Relaxed structures: HfRhGe

A uniaxial stress strained HfRhGe along [0001]. Positive strain is tensile. Indices refer to the conventional cell of the ordered crystal (P-62m). The atoms and the rest of the lattice relaxed, so that the only stress is the imposed one.

HfRhGe (P-62m), unstable to distortion according to a learned potential, relaxed in PBE (GPAW):
{"group": "P-62m", "cell": {"a": 6.643, "c": 3.929}, "sites": [["Ge", "1b", 0, 0, 0.5], ["Ge", "2c", "1/3", "2/3", 0], ["Hf", "3g", 0, 0.5754, 0.5], ["Rh", "3f", 0, 0.2483, 0]]}

HfRhGe (P-62m), unstable to distortion according to a learned potential, relaxed in LDA (VASP):
{"group": "P-62m", "cell": {"a": 6.501, "c": 3.873}, "sites": [["Ge", "1b", 0, 0, 0.5], ["Ge", "2c", "1/3", "2/3", 0], ["Hf", "3g", 0, 0.5752, 0.5], ["Rh", "3f", 0, 0.2471, 0]]}

HfRhGe (P-62m), -2% uniaxial strain along [0001], relaxed in r2SCAN (VASP):
{"group": "P-62m", "cell": {"a": 6.623, "c": 3.835}, "sites": [["Ge", "1b", 0, 0, 0.5], ["Ge", "2c", "1/3", "2/3", 0], ["Hf", "3g", 0, 0.5769, 0.5], ["Rh", "3f", 0, 0.2493, 0]]}

HfRhGe (P-62m), -2% uniaxial strain along [0001], relaxed in PBE (GPAW):
{"group": "P-62m", "cell": {"a": 6.697, "c": 3.851}, "sites": [["Ge", "1b", 0, 0, 0.5], ["Ge", "2c", "1/3", "2/3", 0], ["Hf", "3g", 0, 0.5781, 0.5], ["Rh", "3f", 0, 0.2493, 0]]}

HfRhGe (P-62m), -1% uniaxial strain along [0001], relaxed in r2SCAN (VASP):
{"group": "P-62m", "cell": {"a": 6.596, "c": 3.874}, "sites": [["Ge", "1b", 0, 0, 0.5], ["Ge", "2c", "1/3", "2/3", 0], ["Hf", "3g", 0, 0.5755, 0.5], ["Rh", "3f", 0, 0.2488, 0]]}

HfRhGe (P-62m), -1% uniaxial strain along [0001], relaxed in PBE (GPAW):
{"group": "P-62m", "cell": {"a": 6.669, "c": 3.89}, "sites": [["Ge", "1b", 0, 0, 0.5], ["Ge", "2c", "1/3", "2/3", 0], ["Hf", "3g", 0, 0.5768, 0.5], ["Rh", "3f", 0, 0.2488, 0]]}

HfRhGe (P-62m), +1% uniaxial strain along [0001], relaxed in r2SCAN (VASP):
{"group": "P-62m", "cell": {"a": 6.545, "c": 3.953}, "sites": [["Ge", "1b", 0, 0, 0.5], ["Ge", "2c", "1/3", "2/3", 0], ["Hf", "3g", 0, 0.5725, 0.5], ["Rh", "3f", 0, 0.248, 0]]}

HfRhGe (P-62m), +1% uniaxial strain along [0001], relaxed in PBE (GPAW):
{"group": "P-62m", "cell": {"a": 6.617, "c": 3.969}, "sites": [["Ge", "1b", 0, 0, 0.5], ["Ge", "2c", "1/3", "2/3", 0], ["Hf", "3g", 0, 0.574, 0.5], ["Rh", "3f", 0, 0.2479, 0]]}

HfRhGe (P-62m), +2% uniaxial strain along [0001], relaxed in r2SCAN (VASP):
{"group": "P-62m", "cell": {"a": 6.523, "c": 3.992}, "sites": [["Ge", "1b", 0, 0, 0.5], ["Ge", "2c", "1/3", "2/3", 0], ["Hf", "3g", 0, 0.5712, 0.5], ["Rh", "3f", 0, 0.2476, 0]]}

HfRhGe (P-62m), +2% uniaxial strain along [0001], relaxed in PBE (GPAW):
{"group": "P-62m", "cell": {"a": 6.592, "c": 4.008}, "sites": [["Ge", "1b", 0, 0, 0.5], ["Ge", "2c", "1/3", "2/3", 0], ["Hf", "3g", 0, 0.5725, 0.5], ["Rh", "3f", 0, 0.2475, 0]]}

HfRhGe (P-62m), +2% uniaxial strain along [0001], relaxed in LDA (VASP):
{"group": "P-62m", "cell": {"a": 6.453, "c": 3.951}, "sites": [["Ge", "1b", 0, 0, 0.5], ["Ge", "2c", "1/3", "2/3", 0], ["Hf", "3g", 0, 0.5723, 0.5], ["Rh", "3f", 0, 0.2463, 0]]}

HfRhGe (P-62m), +2% uniaxial strain along [0001], other dimensions held, relaxed in r2SCAN (VASP):
{"group": "P-62m", "cell": {"a": 6.569, "c": 3.992}, "sites": [["Ge", "1b", 0, 0, 0.5], ["Ge", "2c", "1/3", "2/3", 0], ["Hf", "3g", 0, 0.5715, 0.5], ["Rh", "3f", 0, 0.2481, 0]]}

HfRhGe (P-62m), +2% uniaxial strain along [0001], other dimensions held, relaxed in PBE (GPAW):
{"group": "P-62m", "cell": {"a": 6.643, "c": 4.008}, "sites": [["Ge", "1b", 0, 0, 0.5], ["Ge", "2c", "1/3", "2/3", 0], ["Hf", "3g", 0, 0.573, 0.5], ["Rh", "3f", 0, 0.248, 0]]}
